Relaxed structures: CoTi2Si2

In CoTi2Si2, every Ti atom was replaced by Nb or Mo. Each began in the structure of CoTi2Si2, and the atoms and the lattice relaxed within its symmetry.

CoTi2Si2 (C2/m), relaxed in PBEsol (VASP):
{"group": "C2/m", "cell": {"a": 9.383, "b": 3.704, "c": 8.842, "beta": 118.1}, "sites": [["Co", "4i", 0.2192, 0.5, 0.8722], ["Si", "4i", 0.0213, 0.5, 0.3771], ["Si", "4i", 0.1424, 0.5, 0.0779], ["Ti", "4i", 0.001, 0, 0.1725], ["Ti", "4i", 0.1835, 0, 0.5994]]}

CoNb2Si2 (C2/m), relaxed in PBEsol (VASP):
{"group": "C2/m", "cell": {"a": 9.605, "b": 3.655, "c": 9.041, "beta": 118.74}, "sites": [["Co", "4i", 0.2151, 0.5, 0.8659], ["Nb", "4i", 0.0149, 0, 0.1793], ["Nb", "4i", 0.1907, 0, 0.6045], ["Si", "4i", 0.019, 0.5, 0.3807], ["Si", "4i", 0.1423, 0.5, 0.0671]]}

CoMo2Si2 (C2/m), relaxed in PBEsol (VASP):
{"group": "C2/m", "cell": {"a": 9.574, "b": 3.544, "c": 8.844, "beta": 119.69}, "sites": [["Co", "4i", 0.2137, 0.5, 0.8654], ["Mo", "4i", 0.0226, 0, 0.1807], ["Mo", "4i", 0.1894, 0, 0.5954], ["Si", "4i", 0.021, 0.5, 0.3802], ["Si", "4i", 0.1425, 0.5, 0.0703]]}

CoMo2Si2 (C2/m), held on the lattice of CoTi2Si2, relaxed in r2SCAN (VASP):
{"group": "C2/m", "cell": {"a": 9.436, "b": 3.718, "c": 8.898, "beta": 118.32}, "sites": [["Co", "4i", 0.2139, 0.5, 0.8633], ["Mo", "4i", 0.017, 0, 0.1786], ["Mo", "4i", 0.1859, 0, 0.5948], ["Si", "4i", 0.0237, 0.5, 0.38], ["Si", "4i", 0.1464, 0.5, 0.0739]]}

CoMo2Si2 (C2/m), held on the lattice of CoTi2Si2, relaxed in PBEsol (VASP):
{"group": "C2/m", "cell": {"a": 9.383, "b": 3.704, "c": 8.841, "beta": 118.1}, "sites": [["Co", "4i", 0.2129, 0.5, 0.8596], ["Mo", "4i", 0.016, 0, 0.1776], ["Mo", "4i", 0.1853, 0, 0.5956], ["Si", "4i", 0.0261, 0.5, 0.3806], ["Si", "4i", 0.1466, 0.5, 0.0729]]}
